Relaxed structures: Sn

In pure Sn, a fraction x of the Sn atoms was replaced by Pb. Every composition used one cell of 8 atoms, and the atoms and the lattice relaxed.

Sn (Fd-3m), relaxed in SG4 (VASP):
{"group": "Fd-3m", "origin": 2, "cell": {"a": 6.529}, "sites": [["Sn", "8a", 0.125, 0.125, 0.125]]}

Sn (Fd-3m), relaxed in revTPSS (VASP):
{"group": "Fd-3m", "origin": 2, "cell": {"a": 6.562}, "sites": [["Sn", "8a", 0.125, 0.125, 0.125]]}

Sn7Pb (P-43m), relaxed in PBEsol (our DFT code):
{"group": "P-43m", "cell": {"a": 6.588}, "sites": [["Pb", "1b", 0.5, 0.5, 0.5], ["Sn", "3d", 0, 0, 0.5], ["Sn", "4e", 0.2468, 0.2468, 0.7532]]}

Sn7Pb (P-43m), relaxed in SG4 (VASP):
{"group": "P-43m", "cell": {"a": 6.578}, "sites": [["Pb", "1b", 0.5, 0.5, 0.5], ["Sn", "3d", 0, 0, 0.5], ["Sn", "4e", 0.2467, 0.2467, 0.7533]]}

Sn7Pb (P-43m), relaxed in revTPSS (VASP):
{"group": "P-43m", "cell": {"a": 6.61}, "sites": [["Pb", "1b", 0.5, 0.5, 0.5], ["Sn", "3d", 0, 0, 0.5], ["Sn", "4e", 0.2468, 0.2468, 0.7532]]}

Sn7Pb (P-43m), relaxed in HSE06 (our DFT code):
{"group": "P-43m", "cell": {"a": 6.602}, "sites": [["Pb", "1b", 0.5, 0.5, 0.5], ["Sn", "3d", 0, 0, 0.5], ["Sn", "4e", 0.247, 0.247, 0.753]]}

Sn3Pb5 (P-43m), relaxed in PBEsol (our DFT code):
{"group": "P-43m", "cell": {"a": 6.774}, "sites": [["Pb", "1b", 0.5, 0.5, 0.5], ["Pb", "4e", 0.2468, 0.2468, 0.7532], ["Sn", "3d", 0, 0, 0.5]]}

Sn3Pb5 (P-43m), relaxed in SG4 (VASP):
{"group": "P-43m", "cell": {"a": 6.768}, "sites": [["Pb", "1b", 0.5, 0.5, 0.5], ["Pb", "4e", 0.2468, 0.2468, 0.7532], ["Sn", "3d", 0, 0, 0.5]]}

Sn3Pb5 (P-43m), relaxed in revTPSS (VASP):
{"group": "P-43m", "cell": {"a": 6.798}, "sites": [["Pb", "1b", 0.5, 0.5, 0.5], ["Pb", "4e", 0.2472, 0.2472, 0.7528], ["Sn", "3d", 0, 0, 0.5]]}

Sn3Pb5 (P-43m), relaxed in HSE06 (our DFT code):
{"group": "P-43m", "cell": {"a": 6.796}, "sites": [["Pb", "1b", 0.5, 0.5, 0.5], ["Pb", "4e", 0.2469, 0.2469, 0.7531], ["Sn", "3d", 0, 0, 0.5]]}

SnPb3 (P-4m2), relaxed in PBEsol (our DFT code):
{"group": "P-4m2", "cell": {"a": 4.81, "c": 6.853}, "sites": [["Pb", "1d", 0, 0, 0.5], ["Pb", "2g", 0, 0.5, 0.7567], ["Sn", "1b", 0.5, 0.5, 0]]}

SnPb3 (P-4m2), relaxed in SG4 (VASP):
{"group": "P-4m2", "cell": {"a": 4.805, "c": 6.854}, "sites": [["Pb", "1d", 0, 0, 0.5], ["Pb", "2g", 0, 0.5, 0.7568], ["Sn", "1b", 0.5, 0.5, 0]]}

SnPb3 (P-4m2), relaxed in revTPSS (VASP):
{"group": "P-4m2", "cell": {"a": 4.825, "c": 6.875}, "sites": [["Pb", "1d", 0, 0, 0.5], ["Pb", "2g", 0, 0.5, 0.7559], ["Sn", "1b", 0.5, 0.5, 0]]}

SnPb3 (P-4m2), relaxed in HSE06 (our DFT code):
{"group": "P-4m2", "cell": {"a": 4.83, "c": 6.868}, "sites": [["Pb", "1d", 0, 0, 0.5], ["Pb", "2g", 0, 0.5, 0.7565], ["Sn", "1b", 0.5, 0.5, 0]]}

Pb (Fd-3m), relaxed in r2SCAN (our DFT code):
{"group": "Fd-3m", "origin": 2, "cell": {"a": 6.951}, "sites": [["Pb", "8a", 0.125, 0.125, 0.125]]}

Pb (Fd-3m), relaxed in SG4 (VASP):
{"group": "Fd-3m", "origin": 2, "cell": {"a": 6.906}, "sites": [["Pb", "8a", 0.125, 0.125, 0.125]]}

Pb (Fd-3m), relaxed in revTPSS (VASP):
{"group": "Fd-3m", "origin": 2, "cell": {"a": 6.925}, "sites": [["Pb", "8a", 0.125, 0.125, 0.125]]}

Pb (Fd-3m), relaxed in HSE06 (our DFT code):
{"group": "Fd-3m", "origin": 2, "cell": {"a": 6.937}, "sites": [["Pb", "8a", 0.125, 0.125, 0.125]]}
